Crystal record: YTaN2 (P63/mmc)

YTaN2 was built from ScTaN2 (P63/mmc) by replacing Sc by Y.

Our DFT code relaxed the cell in r2SCAN, with our DFT code's soft PAW datasets, plane waves to 500 eV, Gaussian smearing of 0.1 eV. A copy was also relaxed with the hybrid HSE06 (our DFT code), PBEsol (our DFT code) and the machine-learned potential MACE-MPA-0.

Computing times, on virtual CPUs of a shared AMD EPYC server
Method | k-points | One run
r2SCAN (our DFT code) | 14×14×4 | 29 s on 1 CPU
r2SCAN (GPAW) | 14×14×4 | not given
PBEsol (our DFT code) | 14×14×4 | 24 s on 1 CPU
TM (VASP) | 14×14×4 | not given
r2SCAN+SOC (our DFT code) | 14×14×4 | 78 s on 1 CPU
HSE06 (our DFT code) | 11×11×3 | 26 s on 4 CPUs
MACE-MPA-0 | n/a | under 1 s on 1 CPU
One run is the wall time to compute the 8-atom cell from scratch, at fixed geometry with those k-points, plus any analysis of its bands, orbitals and charges, which differs between methods.

HSE06 tends to make a metal's bands too wide and its moments too large, so a GGA is often nearer to measurement. The density of states is a broadened average over interpolated bands, and can be 20% or more from the value at the Fermi level itself.

The crystal is hexagonal (P63/mmc). Its primitive cell in POSCAR format:
YTaN2
1.0
3.1717 0 0
-1.5858 2.7467 0
0 0 11.069
N Y Ta
4 2 2
Direct
0.3333 0.6667 0.6331
0.6667 0.3333 0.3669
0.6667 0.3333 0.1331
0.3333 0.6667 0.8669
0 0 0
0 0 0.5
0.3333 0.6667 0.25
0.6667 0.3333 0.75

Property | Method and value
Formation energy (eV/atom) | r2SCAN gives −1.643, HSE06 gives −1.560, PBEsol gives −1.627, MACE-MPA-0 gives −1.508
Volume per atom (Å³) | r2SCAN gives 12.05, HSE06 gives 11.92, PBEsol gives 11.82, MACE-MPA-0 gives 12.00
Bulk modulus (GPa) | HSE06 gives 268, PBEsol gives 264, MACE-MPA-0 gives 268
Density of states at E_F (states/eV per atom) | r2SCAN gives 0.03, HSE06 gives 0.02, PBEsol gives 0.04
Shear modulus (GPa) | HSE06 gives 185, PBEsol gives 175, MACE-MPA-0 gives 153
Debye temperature from elasticity (K) | HSE06 gives 609, PBEsol gives 593, MACE-MPA-0 gives 558
Highest phonon at Γ (cm⁻¹) | HSE06 gives 692, PBEsol gives 660, MACE-MPA-0 gives 591

It has no band gap in r2SCAN, and the states at the Fermi level are mainly Y d and Ta d. It has none in HSE06 either.

At 0 K, PBEsol finds no imaginary vibration in a supercell of 400 atoms.